Orthorhombic Pd5Ag2Au2Sn3 from first principles

Pd5Ag2Au2Sn3 was modelled from Ni5Ag2Cu2Sn3 (Imm2; itself made from Ni3Sn by substitution) by replacing Ni by Pd, then replacing Cu by Au.

Method
Structure relaxed by r2SCAN in a DFT program. Also run on that structure: the hybrid HSE06. Relaxed separately: PBEsol.

Computing times, on virtual CPUs of a shared AMD EPYC server
Method | k-points | One run
r2SCAN | 8×8×8 | 3 min on 2 CPUs
PBEsol | 8×8×8 | 3.4 min on 1 CPU
HSE06 | 8×8×8 | 3 min on 16 CPUs
One run is the wall time to compute the 12-atom cell from scratch, at fixed geometry with those k-points, plus any analysis of its bands, orbitals and charges, which differs between methods.

HSE06 tends to make a metal's bands too wide and its moments too large, so a GGA is often nearer to measurement. The density of states is a broadened average over interpolated bands, and can be 20% or more from the value at the Fermi level itself.

Structure
{"space_group": "Imm2 (No. 44)", "abc_angstrom": [4.023, 12.237, 8.449], "angles": [90, 90, 90], "sites": [["Pd", "4d", 0, 0.352, 0.5002], ["Pd", "4d", 0, 0.1771, 0.7448], ["Pd", "2b", 0, 0.5, 0.2282], ["Au", "4d", 0, 0.1604, 0.266], ["Ag", "2a", 0, 0, 0.5073], ["Ag", "2b", 0.5, 0, 0.2586], ["Sn", "4d", 0, 0.3154, 0.0186], ["Sn", "2a", 0, 0, 0.9465]]}

Properties
Property | Method and value
Formation energy (eV/atom) | r2SCAN gives −0.291, PBEsol gives −0.330
Volume per atom (Å³) | r2SCAN gives 17.33, PBEsol gives 16.83
Bulk modulus (GPa) | PBEsol gives 137
Density of states within 0.4 eV of E_F (states/eV per atom) | r2SCAN gives 0.36, HSE06 gives 0.30, PBEsol gives 0.39
Shear modulus (GPa) | PBEsol gives 26
Debye temperature from elasticity (K) | PBEsol gives 192

It has no band gap in r2SCAN, and the states at the Fermi level are mainly Sn p and Pd d. It has none in HSE06 either.

Stability
At 0 K, the machine-learned potential PET-MAD-S 1.6 finds no imaginary vibration in a supercell of 24 atoms.